Relaxed structures: Ta2NbSi6

One point defect at a time was put into Ta2NbSi6: Ta-on-Si antisite (next to 3 Nb, 9 Si and 2 Ta); Ta-on-Nb antisite; Ta vacancy. The perfect cell has 36 atoms. Its lattice was held, and the atoms relaxed.

A neutral Ta-on-Si antisite (next to 3 Nb, 9 Si and 2 Ta) in Ta2NbSi6 (C222), 36-atom cell, relaxed in PBEsol (GPAW):
36
Lattice="-4.7686 0 -6.5661 4.7686 0 -6.5661 -4.7686 -8.2628 0" pbc="T T T"
Ta -3.622 -6.21 -12.141
Ta -1.196 -2.062 -12.042
Si -4.752 -6.932 -9.872
Ta -2.384 -5.557 -9.849
Si -2.384 -2.79 -9.849
Si -0.006 -1.313 -9.843
Nb -2.384 -0.002 -9.849
Si -3.603 -7.565 -7.665
Ta -5.971 -6.204 -7.678
Si -1.248 -3.496 -7.683
Ta -3.572 -2.062 -7.656
Si -1.133 -0.647 -7.66
Ta -1.147 -6.21 -7.557
Si -3.545 -4.788 -7.619
Ta 1.184 -2.061 -7.647
Si -5.934 -7.565 -5.468
Ta -3.566 -6.204 -5.454
Si -5.992 -4.788 -5.513
Si -3.517 -3.466 -5.483
Ta -1.184 -2.061 -5.485
Si -3.627 -0.66 -5.478
Si 1.133 -0.647 -5.472
Si -1.144 -7.629 -5.439
Si -1.249 -4.764 -5.438
Si 1.248 -3.496 -5.449
Si -4.785 -6.932 -3.26
Si -2.384 -5.446 -3.283
Nb -4.751 -4.112 -3.323
Si -2.384 -2.805 -3.283
Si 0.006 -1.313 -3.289
Nb -2.384 -0.047 -3.283
Nb -0.017 -4.112 -3.243
Si -3.624 -7.629 -1.127
Si -3.519 -4.764 -1.129
Si -1.252 -3.466 -1.083
Si -1.141 -0.66 -1.088

A neutral Ta-on-Nb antisite in Ta2NbSi6 (C222), 36-atom cell, relaxed in PBEsol (GPAW):
{"group": "F222", "cell": {"a": 9.537, "b": 13.132, "c": 16.526}, "sites": [["Nb", "4d", 0.25, 0.25, 0.75], ["Nb", "8f", 0, 0.25, 0], ["Si", "8h", 0.25, 0.25, 0.0795], ["Si", "8h", 0.25, 0.25, 0.5797], ["Si", "16k", 0.0001, 0.2499, 0.6702], ["Si", "16k", 0.1193, 0.0835, 0.2898], ["Si", "16k", 0.1197, 0.0837, 0.7898], ["Si", "16k", 0.1302, 0.0836, 0.9603], ["Si", "16k", 0.1303, 0.0836, 0.4604], ["Ta", "4c", 0.25, 0.25, 0.25], ["Ta", "16k", 0.1252, 0.0828, 0.625], ["Ta", "16k", 0.1253, 0.0831, 0.1252]]}

A neutral Ta vacancy in Ta2NbSi6 (C222), 36-atom cell, relaxed in PBEsol (GPAW):
{"group": "C2", "cell": {"a": 9.537, "b": 13.132, "c": 9.54, "beta": 119.99}, "sites": [["Nb", "4c", 0.2476, 0.7517, 0.7477], ["Nb", "4c", 0.2493, 0.2494, 0.7526], ["Si", "4c", 0.0777, 0.243, 0.9235], ["Si", "4c", 0.0784, 0.9225, 0.1548], ["Si", "4c", 0.0792, 0.75, 0.9088], ["Si", "4c", 0.0794, 0.4162, 0.171], ["Si", "4c", 0.0808, 0.9166, 0.6707], ["Si", "4c", 0.0813, 0.7494, 0.4081], ["Si", "4c", 0.0814, 0.2511, 0.4116], ["Si", "4c", 0.0815, 0.4167, 0.6732], ["Si", "4c", 0.1544, 0.0851, 0.3215], ["Si", "4c", 0.1547, 0.0823, 0.8326], ["Si", "4c", 0.1596, 0.5833, 0.3286], ["Si", "4c", 0.1637, 0.5839, 0.8322], ["Ta", "2a", 0, 0.583, 0], ["Ta", "2b", 0, 0.0831, 0.5], ["Ta", "2b", 0, 0.5824, 0.5], ["Ta", "4c", 0.2471, 0.4147, 0.9994], ["Ta", "4c", 0.2492, 0.9183, 0.4957]]}
